GaB3SbAs3 (Ima2)

GaB3SbAs3 was modelled from GaP (F-43m) by replacing 75% of the Ga by B in an ordered pattern, then rearranging the B and Ga atoms into a pattern of space group P-42m, then replacing 25% of the P by Sb in an ordered pattern, then replacing P by As, then rearranging the B and Ga atoms into a pattern of space group Cc.

Structure relaxed by PBEsol in the program GPAW. Also run on that structure: the hybrid HSE06 (VASP). Relaxed separately: the machine-learned potential MACE-MPA-0.

Computing times, on virtual CPUs of a shared server
Method | k-points | One run
PBEsol (GPAW) | 4×4×4 | 5.9 min on 2 CPUs
r2SCAN (VASP) | 4×4×4 | not given
HSE06 (VASP) | 2×2×2 | not given
MACE-MPA-0 | n/a | under 1 s on 1 CPU
One run is the wall time to compute the 16-atom cell from scratch, at fixed geometry with those k-points, plus any analysis of its bands, orbitals and charges, which differs between methods.

The crystal is orthorhombic (Ima2). Its primitive cell in extended XYZ format, in Å:
16
Lattice="-5.1741 -0.0162 5.122 5.1741 -5.122 0.0162 0.0002 5.1057 5.1057" pbc="T T T"
Sb -1.221 -1.36 3.913
Sb 3.953 -1.225 3.778
As 1.084 -1.301 6.406
As 1.312 -1.285 1.285
As -1.184 1.16 6.499
As 3.99 -3.745 1.192
As 1.312 1.268 3.837
As 1.084 -3.854 3.854
B -5.141 0.041 5.147
B 0.033 0.008 5.18
B -2.603 0.01 7.649
B -5.141 2.512 7.617
B 0.034 2.479 7.65
B 2.571 2.511 5.148
Ga 2.547 0.049 7.61
Ga -2.627 2.472 5.187

At 0 K, MACE-MPA-0 finds no imaginary vibration at the zone centre. In PBEsol another ordering, of space group R3m, lies 11 meV/atom lower.

Band gap (eV): PBEsol gives 0.20, HSE06 gives 1.00
Formation energy (eV/atom): PBEsol gives 0.206, MACE-MPA-0 gives 0.197
Volume per atom (Å³): PBEsol gives 16.97, MACE-MPA-0 gives 17.12
Bulk modulus (GPa): MACE-MPA-0 gives 90

The PBEsol gap is so narrow that the bands may be crossed or inverted.